Relaxed structures: In2GaAsSb2

Biaxial strain was applied to In2GaAsSb2 in the (0001) plane. Positive strain is tensile. Indices refer to the conventional cell of the ordered crystal (P3m1). The atoms and the rest of the lattice relaxed, so that the only stress is the imposed one.

In2GaAsSb2 (P3m1), relaxed in r2SCAN (our DFT code):
{"group": "P3m1", "cell": {"a": 4.432, "c": 21.758}, "sites": [["As", "1a", 0, 0, 0.6248], ["As", "1c", "2/3", "1/3", 0.465], ["Ga", "1a", 0, 0, 0.9938], ["Ga", "1c", "2/3", "1/3", 0.8327], ["In", "1a", 0, 0, 0.5029], ["In", "1b", "1/3", "2/3", 0.1651], ["In", "1b", "1/3", "2/3", 0.6629], ["In", "1c", "2/3", "1/3", 0.3438], ["Sb", "1a", 0, 0, 0.1158], ["Sb", "1b", "1/3", "2/3", 0.2944], ["Sb", "1b", "1/3", "2/3", 0.7937], ["Sb", "1c", "2/3", "1/3", 0.955]]}

In2GaAsSb2 (P3m1), relaxed in SG4 (VASP):
{"group": "P3m1", "cell": {"a": 4.408, "c": 21.629}, "sites": [["As", "1a", 0, 0, 0.6252], ["As", "1c", "2/3", "1/3", 0.4655], ["Ga", "1a", 0, 0, 0.9933], ["Ga", "1c", "2/3", "1/3", 0.8324], ["In", "1a", 0, 0, 0.5031], ["In", "1b", "1/3", "2/3", 0.1651], ["In", "1b", "1/3", "2/3", 0.663], ["In", "1c", "2/3", "1/3", 0.3442], ["Sb", "1a", 0, 0, 0.1154], ["Sb", "1b", "1/3", "2/3", 0.2943], ["Sb", "1b", "1/3", "2/3", 0.7938], ["Sb", "1c", "2/3", "1/3", 0.9548]]}

In2GaAsSb2 (P3m1), relaxed in rev-vdW-DF2 (CP2K):
{"group": "P3m1", "cell": {"a": 4.496, "c": 22.039}, "sites": [["As", "1a", 0, 0, 0.6242], ["As", "1c", "2/3", "1/3", 0.4646], ["Ga", "1a", 0, 0, 0.9951], ["Ga", "1c", "2/3", "1/3", 0.8326], ["In", "1a", 0, 0, 0.5022], ["In", "1b", "1/3", "2/3", 0.1654], ["In", "1b", "1/3", "2/3", 0.6622], ["In", "1c", "2/3", "1/3", 0.3436], ["Sb", "1a", 0, 0, 0.1167], ["Sb", "1b", "1/3", "2/3", 0.2944], ["Sb", "1b", "1/3", "2/3", 0.7934], ["Sb", "1c", "2/3", "1/3", 0.9556]]}

In2GaAsSb2 (P3m1), -1.5% biaxial strain in the (0001) plane, relaxed in r2SCAN (our DFT code):
{"group": "P3m1", "cell": {"a": 4.366, "c": 21.937}, "sites": [["As", "1a", 0, 0, 0.6244], ["As", "1c", "2/3", "1/3", 0.4646], ["Ga", "1a", 0, 0, 0.9941], ["Ga", "1c", "2/3", "1/3", 0.8332], ["In", "1a", 0, 0, 0.5037], ["In", "1b", "1/3", "2/3", 0.1656], ["In", "1b", "1/3", "2/3", 0.6637], ["In", "1c", "2/3", "1/3", 0.3446], ["Sb", "1a", 0, 0, 0.1148], ["Sb", "1b", "1/3", "2/3", 0.2936], ["Sb", "1b", "1/3", "2/3", 0.7934], ["Sb", "1c", "2/3", "1/3", 0.9544]]}

In2GaAsSb2 (P3m1), -1.5% biaxial strain in the (0001) plane, relaxed in PBEsol (our DFT code):
{"group": "P3m1", "cell": {"a": 4.348, "c": 21.841}, "sites": [["As", "1a", 0, 0, 0.6245], ["As", "1c", "2/3", "1/3", 0.4646], ["Ga", "1a", 0, 0, 0.994], ["Ga", "1c", "2/3", "1/3", 0.8331], ["In", "1a", 0, 0, 0.5037], ["In", "1b", "1/3", "2/3", 0.1657], ["In", "1b", "1/3", "2/3", 0.6638], ["In", "1c", "2/3", "1/3", 0.3446], ["Sb", "1a", 0, 0, 0.1148], ["Sb", "1b", "1/3", "2/3", 0.2936], ["Sb", "1b", "1/3", "2/3", 0.7933], ["Sb", "1c", "2/3", "1/3", 0.9544]]}

In2GaAsSb2 (P3m1), -1.5% biaxial strain in the (0001) plane, relaxed in SG4 (VASP):
{"group": "P3m1", "cell": {"a": 4.342, "c": 21.832}, "sites": [["As", "1a", 0, 0, 0.6246], ["As", "1c", "2/3", "1/3", 0.4648], ["Ga", "1a", 0, 0, 0.9938], ["Ga", "1c", "2/3", "1/3", 0.8331], ["In", "1a", 0, 0, 0.5038], ["In", "1b", "1/3", "2/3", 0.1657], ["In", "1b", "1/3", "2/3", 0.6639], ["In", "1c", "2/3", "1/3", 0.3448], ["Sb", "1a", 0, 0, 0.1145], ["Sb", "1b", "1/3", "2/3", 0.2934], ["Sb", "1b", "1/3", "2/3", 0.7933], ["Sb", "1c", "2/3", "1/3", 0.9542]]}

In2GaAsSb2 (P3m1), -0.75% biaxial strain in the (0001) plane, relaxed in r2SCAN (our DFT code):
{"group": "P3m1", "cell": {"a": 4.399, "c": 21.846}, "sites": [["As", "1a", 0, 0, 0.6246], ["As", "1c", "2/3", "1/3", 0.4648], ["Ga", "1a", 0, 0, 0.9939], ["Ga", "1c", "2/3", "1/3", 0.8329], ["In", "1a", 0, 0, 0.5033], ["In", "1b", "1/3", "2/3", 0.1654], ["In", "1b", "1/3", "2/3", 0.6633], ["In", "1c", "2/3", "1/3", 0.3442], ["Sb", "1a", 0, 0, 0.1153], ["Sb", "1b", "1/3", "2/3", 0.294], ["Sb", "1b", "1/3", "2/3", 0.7935], ["Sb", "1c", "2/3", "1/3", 0.9547]]}

In2GaAsSb2 (P3m1), -0.75% biaxial strain in the (0001) plane, relaxed in PBEsol (our DFT code):
{"group": "P3m1", "cell": {"a": 4.381, "c": 21.745}, "sites": [["As", "1a", 0, 0, 0.6247], ["As", "1c", "2/3", "1/3", 0.4649], ["Ga", "1a", 0, 0, 0.9938], ["Ga", "1c", "2/3", "1/3", 0.8328], ["In", "1a", 0, 0, 0.5033], ["In", "1b", "1/3", "2/3", 0.1654], ["In", "1b", "1/3", "2/3", 0.6634], ["In", "1c", "2/3", "1/3", 0.3442], ["Sb", "1a", 0, 0, 0.1153], ["Sb", "1b", "1/3", "2/3", 0.294], ["Sb", "1b", "1/3", "2/3", 0.7935], ["Sb", "1c", "2/3", "1/3", 0.9547]]}

In2GaAsSb2 (P3m1), -0.75% biaxial strain in the (0001) plane, relaxed in SG4 (VASP):
{"group": "P3m1", "cell": {"a": 4.375, "c": 21.731}, "sites": [["As", "1a", 0, 0, 0.6248], ["As", "1c", "2/3", "1/3", 0.4651], ["Ga", "1a", 0, 0, 0.9936], ["Ga", "1c", "2/3", "1/3", 0.8328], ["In", "1a", 0, 0, 0.5034], ["In", "1b", "1/3", "2/3", 0.1654], ["In", "1b", "1/3", "2/3", 0.6634], ["In", "1c", "2/3", "1/3", 0.3444], ["Sb", "1a", 0, 0, 0.115], ["Sb", "1b", "1/3", "2/3", 0.2939], ["Sb", "1b", "1/3", "2/3", 0.7936], ["Sb", "1c", "2/3", "1/3", 0.9546]]}

In2GaAsSb2 (P3m1), +0.75% biaxial strain in the (0001) plane, relaxed in r2SCAN (our DFT code):
{"group": "P3m1", "cell": {"a": 4.466, "c": 21.671}, "sites": [["As", "1a", 0, 0, 0.625], ["As", "1c", "2/3", "1/3", 0.4653], ["Ga", "1a", 0, 0, 0.9937], ["Ga", "1c", "2/3", "1/3", 0.8324], ["In", "1a", 0, 0, 0.5026], ["In", "1b", "1/3", "2/3", 0.1648], ["In", "1b", "1/3", "2/3", 0.6625], ["In", "1c", "2/3", "1/3", 0.3435], ["Sb", "1a", 0, 0, 0.1163], ["Sb", "1b", "1/3", "2/3", 0.2948], ["Sb", "1b", "1/3", "2/3", 0.7939], ["Sb", "1c", "2/3", "1/3", 0.9553]]}

In2GaAsSb2 (P3m1), +0.75% biaxial strain in the (0001) plane, relaxed in PBEsol (our DFT code):
{"group": "P3m1", "cell": {"a": 4.447, "c": 21.548}, "sites": [["As", "1a", 0, 0, 0.6255], ["As", "1c", "2/3", "1/3", 0.4657], ["Ga", "1a", 0, 0, 0.993], ["Ga", "1c", "2/3", "1/3", 0.8319], ["In", "1a", 0, 0, 0.5029], ["In", "1b", "1/3", "2/3", 0.1648], ["In", "1b", "1/3", "2/3", 0.6626], ["In", "1c", "2/3", "1/3", 0.3438], ["Sb", "1a", 0, 0, 0.116], ["Sb", "1b", "1/3", "2/3", 0.2947], ["Sb", "1b", "1/3", "2/3", 0.794], ["Sb", "1c", "2/3", "1/3", 0.9551]]}

In2GaAsSb2 (P3m1), +0.75% biaxial strain in the (0001) plane, relaxed in SG4 (VASP):
{"group": "P3m1", "cell": {"a": 4.442, "c": 21.525}, "sites": [["As", "1a", 0, 0, 0.6256], ["As", "1c", "2/3", "1/3", 0.4659], ["Ga", "1a", 0, 0, 0.9928], ["Ga", "1c", "2/3", "1/3", 0.8319], ["In", "1a", 0, 0, 0.5029], ["In", "1b", "1/3", "2/3", 0.1647], ["In", "1b", "1/3", "2/3", 0.6626], ["In", "1c", "2/3", "1/3", 0.344], ["Sb", "1a", 0, 0, 0.1157], ["Sb", "1b", "1/3", "2/3", 0.2947], ["Sb", "1b", "1/3", "2/3", 0.7941], ["Sb", "1c", "2/3", "1/3", 0.9551]]}

In2GaAsSb2 (P3m1), +1.5% biaxial strain in the (0001) plane, relaxed in r2SCAN (our DFT code):
{"group": "P3m1", "cell": {"a": 4.499, "c": 21.586}, "sites": [["As", "1a", 0, 0, 0.6251], ["As", "1c", "2/3", "1/3", 0.4655], ["Ga", "1a", 0, 0, 0.9936], ["Ga", "1c", "2/3", "1/3", 0.8322], ["In", "1a", 0, 0, 0.5023], ["In", "1b", "1/3", "2/3", 0.1645], ["In", "1b", "1/3", "2/3", 0.6621], ["In", "1c", "2/3", "1/3", 0.3431], ["Sb", "1a", 0, 0, 0.1167], ["Sb", "1b", "1/3", "2/3", 0.2952], ["Sb", "1b", "1/3", "2/3", 0.7941], ["Sb", "1c", "2/3", "1/3", 0.9556]]}

In2GaAsSb2 (P3m1), +1.5% biaxial strain in the (0001) plane, relaxed in PBEsol (our DFT code):
{"group": "P3m1", "cell": {"a": 4.48, "c": 21.455}, "sites": [["As", "1a", 0, 0, 0.6258], ["As", "1c", "2/3", "1/3", 0.4659], ["Ga", "1a", 0, 0, 0.9928], ["Ga", "1c", "2/3", "1/3", 0.8316], ["In", "1a", 0, 0, 0.5026], ["In", "1b", "1/3", "2/3", 0.1644], ["In", "1b", "1/3", "2/3", 0.6622], ["In", "1c", "2/3", "1/3", 0.3434], ["Sb", "1a", 0, 0, 0.1164], ["Sb", "1b", "1/3", "2/3", 0.2951], ["Sb", "1b", "1/3", "2/3", 0.7943], ["Sb", "1c", "2/3", "1/3", 0.9554]]}

In2GaAsSb2 (P3m1), +1.5% biaxial strain in the (0001) plane, relaxed in SG4 (VASP):
{"group": "P3m1", "cell": {"a": 4.475, "c": 21.426}, "sites": [["As", "1a", 0, 0, 0.6259], ["As", "1c", "2/3", "1/3", 0.4662], ["Ga", "1a", 0, 0, 0.9925], ["Ga", "1c", "2/3", "1/3", 0.8315], ["In", "1a", 0, 0, 0.5026], ["In", "1b", "1/3", "2/3", 0.1644], ["In", "1b", "1/3", "2/3", 0.6622], ["In", "1c", "2/3", "1/3", 0.3436], ["Sb", "1a", 0, 0, 0.1161], ["Sb", "1b", "1/3", "2/3", 0.2951], ["Sb", "1b", "1/3", "2/3", 0.7944], ["Sb", "1c", "2/3", "1/3", 0.9554]]}

In2GaAsSb2 (P3m1), +1.5% biaxial strain in the (0001) plane, other dimensions held, relaxed in r2SCAN (our DFT code):
{"group": "P3m1", "cell": {"a": 4.499, "c": 21.758}, "sites": [["As", "1a", 0, 0, 0.6249], ["As", "1c", "2/3", "1/3", 0.4651], ["Ga", "1a", 0, 0, 0.9939], ["Ga", "1c", "2/3", "1/3", 0.8325], ["In", "1a", 0, 0, 0.5024], ["In", "1b", "1/3", "2/3", 0.1647], ["In", "1b", "1/3", "2/3", 0.6624], ["In", "1c", "2/3", "1/3", 0.3432], ["Sb", "1a", 0, 0, 0.1166], ["Sb", "1b", "1/3", "2/3", 0.2949], ["Sb", "1b", "1/3", "2/3", 0.7939], ["Sb", "1c", "2/3", "1/3", 0.9554]]}

In2GaAsSb2 (P3m1), +1.5% biaxial strain in the (0001) plane, other dimensions held, relaxed in PBEsol (our DFT code):
{"group": "P3m1", "cell": {"a": 4.48, "c": 21.646}, "sites": [["As", "1a", 0, 0, 0.6254], ["As", "1c", "2/3", "1/3", 0.4655], ["Ga", "1a", 0, 0, 0.9931], ["Ga", "1c", "2/3", "1/3", 0.8319], ["In", "1a", 0, 0, 0.5028], ["In", "1b", "1/3", "2/3", 0.1647], ["In", "1b", "1/3", "2/3", 0.6625], ["In", "1c", "2/3", "1/3", 0.3436], ["Sb", "1a", 0, 0, 0.1162], ["Sb", "1b", "1/3", "2/3", 0.2949], ["Sb", "1b", "1/3", "2/3", 0.7941], ["Sb", "1c", "2/3", "1/3", 0.9552]]}

In2GaAsSb2 (P3m1), +1.5% biaxial strain in the (0001) plane, other dimensions held, relaxed in SG4 (VASP):
{"group": "P3m1", "cell": {"a": 4.475, "c": 21.628}, "sites": [["As", "1a", 0, 0, 0.6256], ["As", "1c", "2/3", "1/3", 0.4658], ["Ga", "1a", 0, 0, 0.9929], ["Ga", "1c", "2/3", "1/3", 0.8319], ["In", "1a", 0, 0, 0.5029], ["In", "1b", "1/3", "2/3", 0.1646], ["In", "1b", "1/3", "2/3", 0.6625], ["In", "1c", "2/3", "1/3", 0.3438], ["Sb", "1a", 0, 0, 0.1159], ["Sb", "1b", "1/3", "2/3", 0.2948], ["Sb", "1b", "1/3", "2/3", 0.7942], ["Sb", "1c", "2/3", "1/3", 0.9552]]}
